Relaxed structures: MnFe2Ga

Biaxial strain was applied to MnFe2Ga in the (001) plane. Positive strain is tensile. The atoms and the rest of the lattice relaxed, so that the only stress is the imposed one.

MnFe2Ga (I4/mmm), spin-polarized, relaxed in PBEsol (VASP):
{"group": "I4/mmm", "cell": {"a": 3.967, "c": 5.606}, "sites": [["Fe", "4d", 0, 0.5, 0.25], ["Ga", "2b", 0, 0, 0.5], ["Mn", "2a", 0, 0, 0]]}

MnFe2Ga (I4/mmm), +0.75% biaxial strain in the (001) plane, spin-polarized, relaxed in PBEsol (VASP):
{"group": "Fmmm", "cell": {"a": 5.569, "b": 5.648, "c": 5.653}, "sites": [["Fe", "8f", 0.25, 0.25, 0.25], ["Ga", "4b", 0, 0, 0.5], ["Mn", "4a", 0, 0, 0]]}

MnFe2Ga (I4/mmm), +1.5% biaxial strain in the (001) plane, spin-polarized, relaxed in PBEsol (VASP):
{"group": "Fmmm", "cell": {"a": 5.53, "b": 5.69, "c": 5.695}, "sites": [["Fe", "8f", 0.25, 0.25, 0.25], ["Ga", "4b", 0, 0, 0.5], ["Mn", "4a", 0, 0, 0]]}

MnFe2Ga (I4/mmm), +2.25% biaxial strain in the (001) plane, spin-polarized, relaxed in PBEsol (VASP):
{"group": "Fmmm", "cell": {"a": 5.493, "b": 5.732, "c": 5.737}, "sites": [["Fe", "8f", 0.25, 0.25, 0.25], ["Ga", "4b", 0, 0, 0.5], ["Mn", "4a", 0, 0, 0]]}

MnFe2Ga (I4/mmm), +2.25% biaxial strain in the (001) plane, other dimensions held, spin-polarized, relaxed in PBEsol (VASP):
{"group": "Fmmm", "cell": {"a": 5.611, "b": 5.732, "c": 5.737}, "sites": [["Fe", "8f", 0.25, 0.25, 0.25], ["Ga", "4b", 0, 0, 0.5], ["Mn", "4a", 0, 0, 0]]}
